Relaxed structures: Ag2CdHfSe2Te2

In Ag2CdHfSe2Te2, every Ag atom was replaced by Na, Cu or Au. Each began in the structure of Ag2CdHfSe2Te2, and the atoms and the lattice relaxed within its symmetry.

Ag2CdHfSe2Te2 (Fmm2), relaxed in HSE06 (our DFT code):
{"group": "Fmm2", "cell": {"a": 8.785, "b": 8.972, "c": 12.6}, "sites": [["Ag", "8b", 0.25, 0.25, 0.0004], ["Cd", "4a", 0, 0, 0.2362], ["Hf", "4a", 0, 0, 0.726], ["Se", "8d", 0.242, 0, 0.6171], ["Te", "8c", 0, 0.239, 0.8616]]}

Ag2CdHfSe2Te2 (Fmm2), relaxed in BEEF-vdW (VASP):
{"group": "Fmm2", "cell": {"a": 8.905, "b": 9.101, "c": 12.77}, "sites": [["Ag", "8b", 0.25, 0.25, 0.0001], ["Cd", "4a", 0, 0, 0.237], ["Hf", "4a", 0, 0, 0.7261], ["Se", "8d", 0.2395, 0, 0.6173], ["Te", "8c", 0, 0.2366, 0.8612]]}

Ag2CdHfSe2Te2 (Fmm2), relaxed in r2SCAN+D3(BJ) (our DFT code):
{"group": "Fmm2", "cell": {"a": 8.719, "b": 8.925, "c": 12.377}, "sites": [["Ag", "8b", 0.25, 0.25, 0.0017], ["Cd", "4a", 0, 0, 0.2362], ["Hf", "4a", 0, 0, 0.7251], ["Se", "8d", 0.2436, 0, 0.6152], ["Te", "8c", 0, 0.2388, 0.8626]]}

Na2CdHfSe2Te2 (Fmm2), relaxed in PBEsol (our DFT code):
{"group": "Fmm2", "cell": {"a": 8.539, "b": 8.979, "c": 14.078}, "sites": [["Cd", "4a", 0, 0, 0.2361], ["Hf", "4a", 0, 0, 0.7298], ["Na", "8b", 0.25, 0.25, 0.0029], ["Se", "8d", 0.2407, 0, 0.6277], ["Te", "8c", 0, 0.2401, 0.8466]]}

Na2CdHfSe2Te2 (Fmm2), relaxed in r2SCAN (our DFT code):
{"group": "Fmm2", "cell": {"a": 8.659, "b": 9.047, "c": 14.058}, "sites": [["Cd", "4a", 0, 0, 0.2355], ["Hf", "4a", 0, 0, 0.7296], ["Na", "8b", 0.25, 0.25, 0.0027], ["Se", "8d", 0.2388, 0, 0.6274], ["Te", "8c", 0, 0.2396, 0.8474]]}

Na2CdHfSe2Te2 (Fmm2), relaxed in r2SCAN+D3(BJ) (our DFT code):
{"group": "Fmm2", "cell": {"a": 8.594, "b": 8.982, "c": 13.949}, "sites": [["Cd", "4a", 0, 0, 0.2354], ["Hf", "4a", 0, 0, 0.7296], ["Na", "8b", 0.25, 0.25, 0.0028], ["Se", "8d", 0.2396, 0, 0.6263], ["Te", "8c", 0, 0.2399, 0.8485]]}

Cu2CdHfSe2Te2 (Fmm2), relaxed in HSE06 (our DFT code):
{"group": "Fmm2", "cell": {"a": 8.591, "b": 8.613, "c": 11.933}, "sites": [["Cd", "4a", 0, 0, 0.7654], ["Cu", "8b", 0.25, 0.25, 0.4993], ["Hf", "4a", 0, 0, 0.2765], ["Se", "8c", 0, 0.2441, 0.3954], ["Te", "8d", 0.2385, 0, 0.1242]]}

Cu2CdHfSe2Te2 (Fmm2), relaxed in r2SCAN+D3(BJ) (our DFT code):
{"group": "Fmm2", "cell": {"a": 8.463, "b": 8.529, "c": 11.787}, "sites": [["Cd", "4a", 0, 0, 0.7658], ["Cu", "8b", 0.25, 0.25, 0.4986], ["Hf", "4a", 0, 0, 0.2777], ["Se", "8c", 0, 0.2457, 0.3976], ["Te", "8d", 0.2384, 0, 0.1219]]}

Au2CdHfSe2Te2 (Fmm2), unstable to distortion according to a learned potential, relaxed in PBEsol (our DFT code) (doubtful: two programs disagree under PBEsol):
{"group": "Fmm2", "cell": {"a": 8.766, "b": 8.84, "c": 11.931}, "sites": [["Au", "8b", 0.25, 0.25, 0.0029], ["Cd", "4a", 0, 0, 0.2415], ["Hf", "4a", 0, 0, 0.7164], ["Se", "8d", 0.2487, 0, 0.1116], ["Te", "8c", 0, 0.2339, 0.8667]]}

Au2CdHfSe2Te2 (Fmm2), unstable to distortion according to a learned potential, relaxed in r2SCAN (our DFT code) (doubtful: two programs disagree under PBEsol):
{"group": "Fmm2", "cell": {"a": 8.837, "b": 8.937, "c": 12.093}, "sites": [["Au", "8b", 0.25, 0.25, 0.0013], ["Cd", "4a", 0, 0, 0.2378], ["Hf", "4a", 0, 0, 0.7214], ["Se", "8d", 0.246, 0, 0.6131], ["Te", "8c", 0, 0.237, 0.8662]]}

Au2CdHfSe2Te2 (Fmm2), unstable to distortion according to a learned potential, relaxed in BEEF-vdW (VASP):
{"group": "Fmm2", "cell": {"a": 8.987, "b": 9.073, "c": 12.396}, "sites": [["Au", "8b", 0.25, 0.25, 0.4988], ["Cd", "4a", 0, 0, 0.2383], ["Hf", "4a", 0, 0, 0.7231], ["Se", "8d", 0.2421, 0, 0.6153], ["Te", "8c", 0, 0.2356, 0.8653]]}

Au2CdHfSe2Te2 (Fmm2), unstable to distortion according to a learned potential, relaxed in r2SCAN+D3(BJ) (our DFT code):
{"group": "Fmm2", "cell": {"a": 8.79, "b": 8.905, "c": 11.986}, "sites": [["Au", "8b", 0.25, 0.25, 0.0021], ["Cd", "4a", 0, 0, 0.239], ["Hf", "4a", 0, 0, 0.72], ["Se", "8d", 0.2478, 0, 0.6126], ["Te", "8c", 0, 0.2363, 0.866]]}

Au2CdHfSe2Te2 (Fmm2), held on the lattice of Ag2CdHfSe2Te2, relaxed in HSE06 (our DFT code):
{"group": "Fmm2", "cell": {"a": 8.785, "b": 8.972, "c": 12.6}, "sites": [["Au", "8b", 0.25, 0.25, 0.4995], ["Cd", "4a", 0, 0, 0.2377], ["Hf", "4a", 0, 0, 0.7248], ["Se", "8d", 0.2432, 0, 0.6143], ["Te", "8c", 0, 0.2377, 0.8651]]}

Au2CdHfSe2Te2 (Fmm2), held on the lattice of Ag2CdHfSe2Te2, relaxed in PBEsol (our DFT code):
{"group": "Fmm2", "cell": {"a": 8.708, "b": 8.85, "c": 12.238}, "sites": [["Au", "8b", 0.25, 0.25, 0.0026], ["Cd", "4a", 0, 0, 0.2404], ["Hf", "4a", 0, 0, 0.7194], ["Se", "8d", 0.2492, 0, 0.6113], ["Te", "8c", 0, 0.2349, 0.8663]]}

Au2CdHfSe2Te2 (Fmm2), held on the lattice of Ag2CdHfSe2Te2, relaxed in r2SCAN (our DFT code):
{"group": "Fmm2", "cell": {"a": 8.769, "b": 8.966, "c": 12.482}, "sites": [["Au", "8b", 0.25, 0.25, 0.001], ["Cd", "4a", 0, 0, 0.2377], ["Hf", "4a", 0, 0, 0.7238], ["Se", "8d", 0.2442, 0, 0.6131], ["Te", "8c", 0, 0.2372, 0.8653]]}

Au2CdHfSe2Te2 (Fmm2), held on the lattice of Ag2CdHfSe2Te2, relaxed in r2SCAN+D3(BJ) (our DFT code):
{"group": "Fmm2", "cell": {"a": 8.719, "b": 8.925, "c": 12.377}, "sites": [["Au", "8b", 0.25, 0.25, 0.0019], ["Cd", "4a", 0, 0, 0.2384], ["Hf", "4a", 0, 0, 0.7228], ["Se", "8d", 0.2459, 0, 0.6125], ["Te", "8c", 0, 0.2369, 0.8652]]}
